Relaxed structures: MoWS2Te2

Biaxial strain was applied to MoWS2Te2 in the (0001) plane. Positive strain is tensile. Indices refer to the conventional cell of the ordered crystal (P-6m2). The atoms and the rest of the lattice relaxed, so that the only stress is the imposed one.

MoWS2Te2 (P-6m2), -1.5% biaxial strain in the (0001) plane, relaxed in PBE+D3(BJ) (VASP):
{"group": "P-6m2", "cell": {"a": 3.258, "c": 13.051}, "sites": [["Mo", "1e", "2/3", "1/3", 0], ["S", "2i", "2/3", "1/3", 0.382], ["Te", "2h", "1/3", "2/3", 0.1468], ["W", "1d", "1/3", "2/3", 0.5]]}

MoWS2Te2 (P-6m2), -0.75% biaxial strain in the (0001) plane, relaxed in PBE+D3(BJ) (VASP):
{"group": "P-6m2", "cell": {"a": 3.283, "c": 13.014}, "sites": [["Mo", "1e", "2/3", "1/3", 0], ["S", "2i", "2/3", "1/3", 0.3822], ["Te", "2h", "1/3", "2/3", 0.1464], ["W", "1d", "1/3", "2/3", 0.5]]}

MoWS2Te2 (P-6m2), +0.75% biaxial strain in the (0001) plane, relaxed in PBE+D3(BJ) (VASP):
{"group": "P-6m2", "cell": {"a": 3.332, "c": 12.941}, "sites": [["Mo", "1e", "2/3", "1/3", 0], ["S", "2i", "2/3", "1/3", 0.3828], ["Te", "2h", "1/3", "2/3", 0.1456], ["W", "1d", "1/3", "2/3", 0.5]]}

MoWS2Te2 (P-6m2), +1.5% biaxial strain in the (0001) plane, relaxed in PBE+D3(BJ) (VASP):
{"group": "P-6m2", "cell": {"a": 3.357, "c": 12.904}, "sites": [["Mo", "1e", "2/3", "1/3", 0], ["S", "2i", "2/3", "1/3", 0.383], ["Te", "2h", "1/3", "2/3", 0.1452], ["W", "1d", "1/3", "2/3", 0.5]]}

MoWS2Te2 (P-6m2), +1.5% biaxial strain in the (0001) plane, other dimensions held, relaxed in PBE+D3(BJ) (VASP):
{"group": "P-6m2", "cell": {"a": 3.357, "c": 12.978}, "sites": [["Mo", "1e", "2/3", "1/3", 0], ["S", "2i", "2/3", "1/3", 0.3836], ["Te", "2h", "1/3", "2/3", 0.1444], ["W", "1d", "1/3", "2/3", 0.5]]}
